Relaxed structures: Bi2Se2Te

The crystal structure of Bi2Se2Te was changed from Pm to R-3m or R3m. The composition was held, and the atoms and the lattice relaxed within each structure's symmetry.

Bi2Se2Te (Pm), relaxed in r2SCAN+D3(BJ) (our DFT code):
{"group": "Pm", "cell": {"a": 7.301, "b": 4.227, "c": 10.334, "beta": 103.08}, "sites": [["Bi", "1a", 0.3955, 0, 0.2081], ["Bi", "1a", 0.5995, 0, 0.7959], ["Bi", "1b", 0.1011, 0.5, 0.8087], ["Bi", "1b", 0.9068, 0.5, 0.1966], ["Se", "1a", 0.0033, 0, 0.0027], ["Se", "1a", 0.219, 0, 0.6569], ["Se", "1a", 0.7854, 0, 0.3459], ["Se", "1b", 0.2782, 0.5, 0.3597], ["Te", "1b", 0.5003, 0.5, 0.0058], ["Te", "1b", 0.7109, 0.5, 0.6198]]}

Bi2Se2Te (Pm), relaxed in rVV10 (our DFT code):
{"group": "Pm", "cell": {"a": 7.464, "b": 4.32, "c": 10.234, "beta": 103.58}, "sites": [["Bi", "1a", 0.3963, 0, 0.2134], ["Bi", "1a", 0.5978, 0, 0.7917], ["Bi", "1b", 0.1004, 0.5, 0.802], ["Bi", "1b", 0.9086, 0.5, 0.2013], ["Se", "1a", 0.0031, 0, 0.0018], ["Se", "1a", 0.2156, 0, 0.645], ["Se", "1a", 0.7895, 0, 0.356], ["Se", "1b", 0.2808, 0.5, 0.3703], ["Te", "1b", 0.5, 0.5, 0.007], ["Te", "1b", 0.7079, 0.5, 0.6115]]}

Bi2Se2Te (Pm), relaxed in LDA (VASP):
{"group": "Pm", "cell": {"a": 7.243, "b": 4.194, "c": 9.881, "beta": 103.68}, "sites": [["Bi", "1a", 0.3955, 0, 0.2143], ["Bi", "1a", 0.5988, 0, 0.791], ["Bi", "1b", 0.0991, 0.5, 0.8009], ["Bi", "1b", 0.9094, 0.5, 0.2019], ["Se", "1a", 0.0031, 0, 0.0022], ["Se", "1a", 0.2146, 0, 0.6414], ["Se", "1a", 0.7904, 0, 0.3603], ["Se", "1b", 0.2832, 0.5, 0.3762], ["Te", "1b", 0.5002, 0.5, 0.0071], ["Te", "1b", 0.7057, 0.5, 0.6048]]}

Bi2Se2Te (Pm), relaxed in HSE06+D3(BJ) (VASP):
{"group": "Pm", "cell": {"a": 7.196, "b": 4.167, "c": 9.95, "beta": 103.49}, "sites": [["Bi", "1a", 0.3968, 0, 0.2137], ["Bi", "1a", 0.5991, 0, 0.7924], ["Bi", "1b", 0.0992, 0.5, 0.8024], ["Bi", "1b", 0.9087, 0.5, 0.2], ["Se", "1a", 0.0027, 0, 0.0019], ["Se", "1a", 0.2153, 0, 0.6457], ["Se", "1a", 0.7898, 0, 0.3557], ["Se", "1b", 0.2818, 0.5, 0.3716], ["Te", "1b", 0.4999, 0.5, 0.007], ["Te", "1b", 0.7067, 0.5, 0.6096]]}

Bi2Se2Te (R-3m), relaxed in LDA (VASP):
{"group": "R-3m", "cell": {"a": 4.202, "c": 28.417}, "sites": [["Bi", "6c", 0, 0, 0.4068], ["Se", "6c", 0, 0, 0.2065], ["Te", "3a", 0, 0, 0]]}

Bi2Se2Te (R3m), relaxed in LDA (VASP):
{"group": "R3m", "cell": {"a": 4.191, "c": 28.548}, "sites": [["Bi", "3a", 0, 0, 0.3998], ["Bi", "3a", 0, 0, 0.6031], ["Se", "3a", 0, 0, 0.0028], ["Se", "3a", 0, 0, 0.7872], ["Te", "3a", 0, 0, 0.2071]]}
